Relaxed structures: NbMoPtAl5

In NbMoPtAl5, every Pt atom was replaced by Cu, Rh or Ag. Each began in the structure of NbMoPtAl5, and the atoms and the lattice relaxed within its symmetry.

NbMoPtAl5 (Pmm2), relaxed in rMS-RPBEl (VASP):
{"group": "Pmm2", "cell": {"a": 3.709, "b": 3.804, "c": 8.752}, "sites": [["Al", "1a", 0, 0, 0.4758], ["Al", "1b", 0, 0.5, 0.7541], ["Al", "1c", 0.5, 0, 0.2459], ["Al", "1c", 0.5, 0, 0.7555], ["Al", "1d", 0.5, 0.5, 0.0218], ["Mo", "1a", 0, 0, 0.9901], ["Nb", "1d", 0.5, 0.5, 0.5096], ["Pt", "1b", 0, 0.5, 0.2472]]}

NbMoCuAl5 (Pmm2), relaxed in PBEsol (our DFT code):
{"group": "Pmm2", "cell": {"a": 3.675, "b": 3.755, "c": 8.589}, "sites": [["Al", "1a", 0, 0, 0.477], ["Al", "1b", 0, 0.5, 0.7555], ["Al", "1c", 0.5, 0, 0.246], ["Al", "1c", 0.5, 0, 0.7538], ["Al", "1d", 0.5, 0.5, 0.0239], ["Cu", "1b", 0, 0.5, 0.2464], ["Mo", "1a", 0, 0, 0.9924], ["Nb", "1d", 0.5, 0.5, 0.505]]}

NbMoRhAl5 (Pmm2), relaxed in PBEsol (our DFT code):
{"group": "Pmm2", "cell": {"a": 3.664, "b": 3.781, "c": 8.669}, "sites": [["Al", "1a", 0, 0, 0.4758], ["Al", "1b", 0, 0.5, 0.7535], ["Al", "1c", 0.5, 0, 0.2448], ["Al", "1c", 0.5, 0, 0.7551], ["Al", "1d", 0.5, 0.5, 0.0235], ["Mo", "1a", 0, 0, 0.9903], ["Nb", "1d", 0.5, 0.5, 0.5072], ["Rh", "1b", 0, 0.5, 0.2499]]}

NbMoAgAl5 (Pmm2), relaxed in rMS-RPBEl (VASP):
{"group": "Pmm2", "cell": {"a": 3.738, "b": 3.825, "c": 8.841}, "sites": [["Ag", "1b", 0, 0.5, 0.2464], ["Al", "1a", 0, 0, 0.488], ["Al", "1b", 0, 0.5, 0.7556], ["Al", "1c", 0.5, 0, 0.2462], ["Al", "1c", 0.5, 0, 0.7539], ["Al", "1d", 0.5, 0.5, 0.0124], ["Mo", "1a", 0, 0, 0.9859], ["Nb", "1d", 0.5, 0.5, 0.5116]]}
